Relaxed structures: TiSiC2

In TiSiC2, every Ti atom was replaced by Zr, Nb, Hf or Ta. Each began in the structure of TiSiC2, and the atoms and the lattice relaxed within its symmetry.

HfSiC2 (P63mc), relaxed in PBE (GPAW):
{"group": "P6_3mc", "cell": {"a": 3.317, "c": 11.212}, "sites": [["C", "2a", 0, 0, 0.0162], ["C", "2b", "1/3", "2/3", 0.2375], ["Hf", "2b", "1/3", "2/3", 0.4362], ["Si", "2a", 0, 0, 0.1861]]}
